Computed properties of Sc4AsTeSe3 (Cm)

This crystal was derived from Sc4AsSe4 (I4/m) by replacing 25% of the Se by Te in an ordered pattern.

How was it computed?
The DFT code relaxed the cell in r2SCAN, with the DFT code's soft PAW datasets, plane waves to 500 eV, Gaussian smearing of 0.1 eV. A copy was also relaxed with the hybrid HSE06 and PBEsol.

Computing times, on virtual CPUs of a shared AMD EPYC server
Method | k-points | One run
r2SCAN | 7×7×7 | 3 min on 1 CPU
PBEsol | 7×7×7 | 2.2 min on 1 CPU
HSE06 | 7×7×7 | 96 s on 12 CPUs
One run is the wall time to compute the 9-atom cell from scratch, at fixed geometry with those k-points, plus any analysis of its bands, orbitals and charges, which differs between methods.

HSE06 tends to make a metal's bands too wide and its moments too large, so a GGA is often nearer to measurement. The density of states is a broadened average over interpolated bands, and can be 20% or more from the value at the Fermi level itself.

Where are the atoms?
data_Sc4AsTeSe3
_symmetry_space_group_name_H-M 'Cm'
_symmetry_Int_Tables_number 8
_cell_length_a 12.226
_cell_length_b 5.615
_cell_length_c 8.62
_cell_angle_alpha 90
_cell_angle_beta 134.25
_cell_angle_gamma 90
loop_
_atom_site_label
_atom_site_fract_x
_atom_site_fract_y
_atom_site_fract_z
Sc1 0.7233 0 0.6312
Sc2 0.2874 0 0.3909
Sc3 0.8991 0 0.1892
Sc4 0.0877 0 0.7972
As1 0.004 0 0.0057
Te1 0.4076 0 0.1952
Se1 0.5977 0 0.7941
Se2 0.8017 0 0.4029
Se3 0.1916 0 0.5937

What does the calculation predict?
Formation energy (eV/atom): r2SCAN gives −1.699, HSE06 gives −1.664, PBEsol gives −1.497
Volume per atom (Å³): r2SCAN gives 23.55, HSE06 gives 23.32, PBEsol gives 22.49
Bulk modulus (GPa): r2SCAN gives 62, PBEsol gives 64
Density of states within 0.4 eV of E_F (states/eV per atom): r2SCAN gives 0.35, HSE06 gives 0.28, PBEsol gives 0.32

It has no band gap in r2SCAN, and the states at the Fermi level are mainly Sc d. It has none in HSE06 either.

What is known of its stability?
At 0 K, PBEsol finds no imaginary vibration at the zone centre. Its r2SCAN energy of mixing from Sc4AsSe4 and Sc4AsTe4 in the I4/m structure is +24 meV/atom.